Relaxed structures: WPN3

Biaxial strain was applied to WPN3 in the (010) plane. Positive strain is tensile. Indices refer to the conventional cell of the ordered crystal (Amm2). The atoms and the rest of the lattice relaxed, so that the only stress is the imposed one.

WPN3 (Amm2), -1% biaxial strain in the (010) plane, relaxed in PBEsol (VASP):
{"group": "Amm2", "cell": {"a": 2.728, "b": 5.384, "c": 8.965}, "sites": [["N", "2a", 0, 0, 0.184], ["N", "4e", 0.5, 0.245, 0.4809], ["P", "2b", 0.5, 0, 0.0753], ["W", "2a", 0, 0, 0.4069]]}

WPN3 (Amm2), +1% biaxial strain in the (010) plane, relaxed in PBEsol (VASP):
{"group": "Amm2", "cell": {"a": 2.783, "b": 5.299, "c": 9.146}, "sites": [["N", "2a", 0, 0, 0.1836], ["N", "4e", 0.5, 0.2433, 0.481], ["P", "2b", 0.5, 0, 0.0771], ["W", "2a", 0, 0, 0.4053]]}

WPN3 (Amm2), +2% biaxial strain in the (010) plane, relaxed in PBEsol (VASP):
{"group": "Amm2", "cell": {"a": 2.81, "b": 5.26, "c": 9.237}, "sites": [["N", "2a", 0, 0, 0.1834], ["N", "4e", 0.5, 0.2426, 0.481], ["P", "2b", 0.5, 0, 0.0779], ["W", "2a", 0, 0, 0.4047]]}

WPN3 (Amm2), +2% biaxial strain in the (010) plane, other dimensions held, relaxed in PBEsol (VASP):
{"group": "Amm2", "cell": {"a": 2.81, "b": 5.34, "c": 9.237}, "sites": [["N", "2a", 0, 0, 0.1833], ["N", "4e", 0.5, 0.2426, 0.4813], ["P", "2b", 0.5, 0, 0.0767], ["W", "2a", 0, 0, 0.4054]]}
